Crystal record: Cs2AgTaSe4 (Fddd)

This crystal was derived from Cs2AgNbSe4 (Fddd) by replacing Nb by Ta.

How was it computed?
The geometry is from PBEsol (420 eV cutoff) under symmetry constraints. Single-point runs followed with the hybrid DD-r2SCANH+SOC. Values from the hybrid HSE06 follow a separate relaxation.

Computing times, on virtual CPUs of a shared AMD EPYC server
Method | k-points | One run
PBEsol | 5×5×5 | 92 s on 2 CPUs
r2SCAN | 5×5×5 | 97 s on 2 CPUs
HSE06 | 3×3×3 | 93 s on 6 CPUs
DD-r2SCANH+SOC | 3×3×3 | 7.5 min on 16 CPUs
One run is the wall time to compute the 16-atom cell from scratch, at fixed geometry with those k-points, plus any analysis of its bands, orbitals and charges, which differs between methods. One run of DD-r2SCANH+SOC leaves out the run for its permittivity. Semilocal runs correct the energies, forces and stresses of HSE06 for a coarse k-mesh, and a single run's time leaves them out.

DD-r2SCANH is a dielectric-dependent global hybrid on r2SCAN, whose share of exact exchange is 1/ε∞. By the cell's electronic permittivity in PBEsol, 1/ε∞ is 21.9%. The HSE06 k-mesh is coarse, which can put its gap about 0.05 eV off.

What does the calculation predict?
Property | Method and value
Band gap (eV) | PBEsol gives 2.12, HSE06 gives 3.04, DD-r2SCANH+SOC gives 3.62
Formation energy (eV/atom) | PBEsol gives −0.947, HSE06 gives −1.111
Volume per atom (Å³) | PBEsol gives 34.15, HSE06 gives 37.19
Mean static permittivity | PBEsol gives 7.5
Bulk modulus (GPa) | PBEsol gives 16
Harmonic-mean electron mass (m_e) | HSE06 gives 2.234

In PBEsol the gap is indirect; the valence edge is mainly Se p. r2SCAN in a DFT program disagrees on the harmonic-mean electron mass, giving 2.883 m_e.

What is known of its stability?
At 0 K, PBEsol finds no imaginary vibration at the zone centre, though HSE06 finds a vibration that is very soft or unstable.

Where are the atoms?
{"space_group": "Fddd (No. 70, origin choice 1)", "abc_angstrom": [6.034, 14.454, 25.058], "angles": [90, 90, 90], "sites": [["Se", "32h", 0.0276, 0.1514, 0.3064], ["Ta", "8a", 0, 0, 0], ["Ag", "8b", 0, 0, 0.5], ["Cs", "16g", 0, 0, 0.1805]]}

Cs has 8 Se at 3.61 to 3.88 Å.